Relaxed structures: InPS2Se2

In InPS2Se2, one In atom in 6 was replaced by Ga, Y or Sn. All runs used one cell of 36 atoms, in which the atoms and the lattice relaxed.

InPS2Se2 (P1), relaxed in r2SCAN:
36
Lattice="8.4444 -4.6413 4.2043 -4.4081 -4.6436 -8.3947 4.0381 9.285 -4.1888" pbc="T T T"
P 1.772 2.261 -10.484
Se -0.088 3.445 -10.279
S 1.938 1.197 -8.741
In -0.247 -0.022 -8.389
In 3.914 4.621 -8.384
S 5.89 1.199 -8.028
S 1.73 5.841 -8.033
Se -0.406 -5.841 -6.499
Se 3.755 -1.198 -6.493
P 1.895 -2.381 -6.29
P 6.056 2.261 -6.284
Se 0.035 -1.197 -6.085
Se 4.197 3.446 -6.079
S 2.061 -3.445 -4.547
S 6.222 1.198 -4.541
In 4.037 -0.022 -4.19
In 8.198 4.621 -4.184
In 4.038 9.263 -4.189
S 6.013 -3.443 -3.834
S 1.853 1.199 -3.838
S 6.014 5.842 -3.833
Se 3.878 -5.84 -2.299
Se -0.282 -1.198 -2.304
Se 8.039 -1.197 -2.294
Se 3.879 3.445 -2.298
P 6.179 -2.381 -2.09
P 2.019 2.261 -2.095
P 10.34 2.262 -2.085
Se 4.32 -1.196 -1.885
Se 8.481 3.447 -1.88
S 2.185 1.197 -0.352
S 6.345 -3.445 -0.347
S 10.506 1.198 -0.342
In 8.321 -0.021 0.01
S 6.137 1.2 0.361
Se 8.604 -1.196 2.315

InPS2Se2 (P1), relaxed in PBEsol:
36
Lattice="8.2798 -4.5816 4.1255 -4.3262 -4.5863 -8.232 3.9569 9.1677 -4.1029" pbc="T T T"
P 1.731 2.233 -10.276
Se -0.122 3.422 -10.01
S 1.954 1.159 -8.539
In -0.247 -0.025 -8.224
In 3.832 4.56 -8.216
S 5.71 1.164 -7.895
S 1.633 5.747 -7.901
Se -0.372 -5.747 -6.436
Se 3.708 -1.162 -6.428
P 1.854 -2.35 -6.165
P 5.933 2.235 -6.157
Se 4.079 -5.745 -5.893
Se 0.001 -1.161 -5.899
Se 4.08 3.423 -5.891
S 2.076 -3.424 -4.428
S 6.156 1.161 -4.42
S 2.078 5.744 -4.427
In 3.955 -0.023 -4.105
In 8.034 4.561 -4.097
In 3.956 9.144 -4.103
S 5.833 -3.419 -3.784
S 1.755 1.164 -3.79
S 5.835 5.748 -3.782
Se 3.83 -5.745 -2.317
Se -0.247 -1.162 -2.323
Se 7.91 -1.161 -2.309
Se 3.832 3.423 -2.315
P 1.978 2.235 -2.052
P 6.056 -2.348 -2.046
P 10.135 2.236 -2.038
Se 4.203 -1.16 -1.78
Se 8.282 3.425 -1.772
S 6.278 -3.423 -0.309
S 2.201 1.161 -0.315
In 8.157 -0.022 0.014
S 5.957 1.165 0.329

Ga substituting for In in InPS2Se2 (P1), 1 in 6, relaxed in r2SCAN:
36
Lattice="8.4104 -4.6284 4.187 -4.3941 -4.6307 -8.3526 4.0175 9.2588 -4.1636" pbc="T T T"
P 1.738 2.277 -10.493
Se -0.114 3.497 -10.38
S 1.862 1.262 -8.717
In -0.284 -0.012 -8.339
S 6.024 1.106 -8.003
S 1.778 5.886 -7.956
Se -0.399 -5.822 -6.502
Se 3.74 -1.166 -6.471
P 1.881 -2.348 -6.254
P 6.107 2.206 -6.261
Se 4.203 3.327 -6.108
Se 0.021 -1.168 -6.03
S 2.061 -3.408 -4.509
S 6.226 1.185 -4.492
In -0.104 -4.659 -4.193
In 4.014 0.001 -4.165
Ga 4.021 9.24 -4.164
In 8.18 4.594 -4.139
S 5.958 -3.401 -3.832
S 1.806 1.191 -3.837
S 5.983 5.793 -3.846
Se 3.918 -5.83 -2.285
Se 8.001 -1.172 -2.297
Se 3.83 3.337 -2.229
P 6.141 -2.351 -2.082
Se -0.25 -1.138 -2.135
P 1.927 2.213 -2.069
P 10.324 2.275 -1.994
Se 4.28 -1.175 -1.861
Se 8.444 3.435 -1.827
S 6.33 -3.422 -0.345
S 2.016 1.11 -0.328
S 10.476 1.169 -0.283
In 8.274 -0.015 0.013
S 6.096 1.216 0.361
Se 8.512 -1.192 2.317

Ga substituting for In in InPS2Se2 (P1), 1 in 6, relaxed in PBEsol:
36
Lattice="8.2438 -4.5778 4.1082 -4.3106 -4.5829 -8.1915 3.9364 9.1601 -4.079" pbc="T T T"
P 1.702 2.248 -10.286
Se -0.147 3.469 -10.116
S 1.885 1.225 -8.514
In -0.279 -0.013 -8.171
S 5.844 1.078 -7.871
S 1.679 5.801 -7.832
Se -0.36 -5.746 -6.437
Se 3.697 -1.139 -6.403
P 1.841 -2.32 -6.128
P 5.982 2.188 -6.134
Se 4.002 -5.734 -5.852
Se 4.082 3.311 -5.922
Se -0.009 -1.132 -5.842
S 2.074 -3.395 -4.392
S 6.157 1.158 -4.37
S 2.079 5.712 -4.354
In -0.107 -4.614 -4.112
In 3.933 0.003 -4.081
In 8.016 4.541 -4.057
Ga 3.939 9.136 -4.08
S 5.781 -3.384 -3.782
S 1.714 1.169 -3.793
S 5.808 5.709 -3.797
Se 3.867 -5.744 -2.307
Se 7.869 -1.139 -2.311
Se -0.218 -1.113 -2.156
Se 3.788 3.323 -2.242
P 6.016 -2.323 -2.039
P 1.889 2.197 -2.028
P 10.114 2.248 -1.952
Se 4.16 -1.143 -1.76
Se 8.238 3.41 -1.73
S 6.26 -3.403 -0.308
S 2.029 1.082 -0.294
In 8.106 -0.014 0.016
S 5.914 1.187 0.331

Y substituting for In in InPS2Se2 (P1), 1 in 6, relaxed in r2SCAN:
36
Lattice="8.7752 -4.5052 4.1627 -4.5529 -4.5051 -8.3687 4.2227 9.0108 -4.2061" pbc="T T T"
P 1.909 2.267 -10.513
Se 0.06 3.44 -10.37
S 2.065 1.177 -8.777
In -0.136 0.014 -8.425
In 4.037 4.564 -8.358
S 5.848 1.115 -7.974
S 1.796 5.66 -7.989
Se -0.407 -5.624 -6.457
Se 3.892 -1.256 -6.516
P 2.005 -2.38 -6.279
P 6.108 2.209 -6.288
Se 0.145 -1.189 -6.128
Se 4.38 3.538 -5.988
S 2.099 -3.389 -4.505
S 6.368 1.163 -4.546
Y 4.222 -8.361 -4.202
In 4.23 -0.11 -4.214
In 8.545 4.471 -4.234
S 6.357 -3.438 -3.908
S 2.078 1.137 -3.871
S 6.361 5.708 -3.909
Se 3.859 -5.768 -2.364
Se 4.07 3.51 -2.43
Se 8.346 -1.247 -2.314
Se -0.426 -1.087 -2.18
P 6.465 -2.41 -2.147
P 2.342 2.18 -2.129
P 10.727 2.237 -2.086
Se 4.589 -1.266 -1.916
Se 8.805 3.332 -1.92
S 6.595 -3.514 -0.42
S 2.605 1.083 -0.446
S 10.843 1.155 -0.334
In 8.662 -0.078 -0.014
S 6.425 1.009 0.37
Se 9.141 -1.294 2.323

Y substituting for In in InPS2Se2 (P1), 1 in 6, relaxed in PBEsol:
36
Lattice="8.6126 -4.4301 4.1097 -4.4824 -4.4315 -8.2343 4.1326 8.863 -4.1249" pbc="T T T"
P 1.848 2.238 -10.323
Se 0.005 3.423 -10.121
S 2.058 1.144 -8.591
In -0.157 0.007 -8.271
In 3.938 4.492 -8.212
S 5.672 1.078 -7.867
S 1.676 5.548 -7.871
Se 3.838 -1.213 -6.461
Se -0.377 -5.512 -6.415
P 1.957 -2.342 -6.168
P 5.971 2.174 -6.178
Se 0.099 -1.15 -5.951
Se 4.241 3.498 -5.822
S 2.108 -3.355 -4.395
S 6.291 1.121 -4.444
Y 4.132 -8.222 -4.125
In 4.136 -0.119 -4.132
In 8.371 4.389 -4.133
S 6.16 -3.401 -3.861
S 1.968 1.093 -3.809
S 6.166 5.592 -3.845
Se 3.802 -5.644 -2.375
Se 4.029 3.469 -2.433
Se 8.204 -1.201 -2.339
Se -0.389 -1.041 -2.215
P 6.331 -2.37 -2.101
P 2.299 2.145 -2.077
P 10.513 2.208 -2.027
Se 4.46 -1.226 -1.805
Se 8.597 3.306 -1.79
S 6.528 -3.485 -0.381
S 2.604 1.046 -0.39
S 10.698 1.115 -0.283
In 8.501 -0.093 -0.01
S 6.252 0.967 0.351
Se 8.946 -1.241 2.362

Sn substituting for In in InPS2Se2 (P1), 1 in 6, relaxed in r2SCAN:
36
Lattice="8.5193 -4.5722 4.3517 -4.5114 -4.5942 -8.5803 4.0254 9.1678 -4.2143" pbc="T T T"
P 1.746 2.248 -10.528
Se 0.014 3.581 -10.189
S 1.9 1.078 -8.855
In -0.336 -0.051 -8.531
In 3.879 4.543 -8.47
S 1.633 5.663 -8.188
S 5.926 1.159 -8.068
Se 3.698 -1.149 -6.566
Se -0.351 -5.863 -6.531
P 1.839 -2.343 -6.384
P 6.046 2.231 -6.329
Se -0.053 -1.204 -6.211
Se 4.174 3.409 -6.141
S 2.021 -3.386 -4.63
S 6.198 1.182 -4.575
In 4.015 -0.048 -4.228
In 8.124 4.592 -4.185
Sn 4.033 8.849 -4.214
S 1.835 1.18 -3.853
S 6.021 -3.367 -3.819
S 5.971 5.872 -3.743
Se -0.429 -1.124 -2.606
Se 3.858 -5.718 -2.294
Se 3.858 3.414 -2.284
Se 8.054 -1.167 -2.23
P 6.173 -2.326 -2.058
P 1.989 2.233 -2.101
P 10.33 2.245 -2.145
Se 4.311 -1.14 -1.884
Se 8.438 3.371 -1.905
S 10.565 1.254 -0.352
S 6.309 -3.392 -0.318
S 2.109 1.183 -0.346
In 8.402 -0.006 0.084
S 6.209 1.201 0.445
Se 8.659 -1.134 2.416

Sn substituting for In in InPS2Se2 (P1), 1 in 6, relaxed in PBEsol:
36
Lattice="8.3756 -4.4804 4.2913 -4.4491 -4.5041 -8.4365 3.9443 8.985 -4.1287" pbc="T T T"
P 1.68 2.217 -10.328
Se -0.045 3.557 -9.926
S 1.89 1.022 -8.674
In -0.362 -0.066 -8.377
In 3.8 4.442 -8.308
S 1.54 5.524 -8.057
S 5.774 1.072 -7.931
Se -0.333 -5.727 -6.482
Se 3.639 -1.087 -6.512
P 1.788 -2.29 -6.266
P 5.945 2.17 -6.207
Se 4.023 -5.587 -5.976
Se -0.111 -1.167 -6.029
Se 4.073 3.347 -5.962
S 2.079 5.727 -4.582
S 2.038 -3.34 -4.518
S 6.142 1.137 -4.44
In 3.934 -0.052 -4.142
In 7.959 4.512 -4.097
Sn 3.946 8.544 -4.127
S 5.843 -3.307 -3.766
S 1.73 1.135 -3.819
S 5.779 5.759 -3.69
Se -0.387 -1.046 -2.646
Se 3.825 -5.579 -2.314
Se 3.797 3.345 -2.29
Se 7.939 -1.099 -2.246
P 1.928 2.169 -2.053
P 10.155 2.227 -2.091
P 6.059 -2.262 -2.007
Se 4.199 -1.078 -1.768
Se 8.266 3.35 -1.783
S 6.251 -3.339 -0.274
S 2.087 1.094 -0.31
In 8.271 0.006 0.104
S 6.048 1.162 0.42
